Relaxed structures: ZrTe

Films of ZrTe with (010) faces were cut to different thicknesses. Each has the bulk's composition, and bare surfaces. The in-plane lattice was held at the bulk's, and all atoms relaxed.

The (010) surface of ZrTe (Pnma), 3.8 Å film, relaxed in PBE (VASP):
8
Lattice="7.0222 0 0 0 7.4332 0 0 0 14.8957" pbc="T T F"
Te 3.511 1.857 6.023
Te 0 5.574 6.023
Zr 1.754 0 7.447
Zr 5.268 0 7.448
Zr 1.757 3.717 7.447
Zr 5.265 3.717 7.448
Te 0 1.86 8.873
Te 3.511 5.576 8.873

The (010) surface of ZrTe (Pnma), 5.7 Å film, relaxed in PBE (VASP):
12
Lattice="7.0222 0 0 0 7.4332 0 0 0 16.7915" pbc="T T F"
Te 3.913 2.017 6.164
Te 6.62 5.734 6.164
Zr 1.489 3.688 6.883
Zr 2.022 7.404 6.883
Zr 4.738 0.244 8.396
Te 0.285 1.606 8.396
Zr 5.795 3.96 8.396
Te 3.226 5.322 8.396
Zr 1.489 3.688 9.909
Zr 2.022 7.404 9.909
Te 3.913 2.017 10.628
Te 6.62 5.734 10.628
